Relaxed structures: Ge

One point defect at a time was put into pure Ge: Ge vacancy; B interstitial. The perfect cell has 32 atoms. Its lattice was held, and the atoms relaxed.

A neutral Ge vacancy in Ge (Pm-3m), 32-atom cell, relaxed in PBEsol (GPAW):
{"group": "Im-3m", "cell": {"a": 10.667}, "sites": [["Ge", "6b", 0, 0, 0.5], ["Ge", "8c", 0.25, 0.25, 0.25], ["Ge", "12d", 0, 0.25, 0.5], ["Ge", "12e", 0, 0, 0.2552], ["Ge", "24h", 0, 0.2466, 0.2466]]}

A neutral B interstitial in Ge (Pm-3m), 32-atom cell, relaxed in PBEsol (GPAW):
{"group": "Im-3m", "cell": {"a": 10.667}, "sites": [["B", "2a", 0, 0, 0], ["Ge", "16f", 0.129, 0.129, 0.129], ["Ge", "48k", 0.1241, 0.1241, 0.3758]]}
